Relaxed structures: WVS4

The amount of Br in WVS4 was varied, by putting it in place of one S atom (next to 3 V) in cells of 24 and 6 atoms. In each cell the atoms and the lattice relaxed.

Br substituting for S (next to 3 V) in WVS4 (P-6m2), 6.25% Br, relaxed in PBE+D3(BJ):
{"group": "P3m1", "cell": {"a": 6.301, "c": 12.001}, "sites": [["Br", "1a", 0, 0, 0.8654], ["S", "1a", 0, 0, 0.1183], ["S", "1b", "1/3", "2/3", 0.3661], ["S", "1b", "1/3", "2/3", 0.629], ["S", "3d", 0.0015, 0.5008, 0.8804], ["S", "3d", 0.3328, 0.1664, 0.3662], ["S", "3d", 0.3345, 0.1673, 0.6286], ["S", "3d", 0.5001, 0.0001, 0.1288], ["V", "1b", "1/3", "2/3", 0.0058], ["V", "3d", 0.3506, 0.1753, 0.0045], ["W", "1a", 0, 0, 0.4977], ["W", "3d", 0.0003, 0.5001, 0.4973]]}

Br substituting for S (next to 3 V) in WVS4 (P-6m2), 25% Br, relaxed in PBE+D3(BJ):
6
Lattice="3.1762 0 0 -1.5881 2.7506 0 0 0 12.2562" pbc="T T T"
V 0 0 0.149
S 0 1.834 1.595
S 0 0 4.498
W 0 1.834 6.068
S 0 0 7.633
Br 0 1.834 10.697
